GeBi2S2Te2 (R-3m)

This crystal was derived from GeSb2S2Te2 (R-3m; itself made from GeSb2Te4 by substitution) by replacing Sb by Bi.

How was it computed?
Structure relaxed by rev-vdW-DF2 in the program VASP. Also run on that structure: r2SCAN+rVV10 (VASP).

Computing times, on virtual CPUs of a shared server
Method | k-points | Work | Runs | Total CPU time
rev-vdW-DF2 (VASP) | 10×10×10 | 4 cells of 7 atoms, relaxed | 35 | 5.5 h
r2SCAN+rVV10 (VASP) | 10×10×10 | 4 cells of 7 atoms, fixed geometry | 7 | 68 min
This crystal was computed as one of a series. A total includes any relaxation, mostly from another method's geometry, and further runs for band edges, spin states, other properties or references, whose cells and meshes can differ.

Spin-orbit coupling is left out of the properties listed below, though the crystal holds Bi and Te. The formation energy's elemental references include the S8 molecule. The density of states is a broadened average over interpolated bands, and can be 20% or more from the value at the Fermi level itself.

What does the calculation predict?
Property | Method and value
Band gap (eV) | rev-vdW-DF2 gives 0.09, r2SCAN+rVV10 gives 0.00
Formation energy (eV/atom) | rev-vdW-DF2 gives −0.094
Volume per atom (Å³) | rev-vdW-DF2 gives 27.09
Density of states at E_F (states/eV per atom) | r2SCAN+rVV10 gives 0.04

The rev-vdW-DF2 gap is so narrow that the bands may be crossed or inverted. In Quantum ESPRESSO, rev-vdW-DF2 gives a band gap of 0.00 eV. With 13×13×13 k-points in place of 10×10×10, rev-vdW-DF2 gives a band gap of 0.00 eV. Local-orbital vdW-DF2 in the program SIESTA disagrees on the volume per atom, giving 31.69 Å³.

Where are the atoms?
data_GeBi2S2Te2
_symmetry_space_group_name_H-M 'R-3m'
_symmetry_Int_Tables_number 166
_cell_length_a 4.103
_cell_length_b 4.103
_cell_length_c 39.01
_cell_angle_alpha 90
_cell_angle_beta 90
_cell_angle_gamma 120
loop_
_atom_site_label
_atom_site_fract_x
_atom_site_fract_y
_atom_site_fract_z
S1 0 0 0.2984
Ge1 0 0 0
Bi1 0 0 0.1308
Te1 0 0 0.416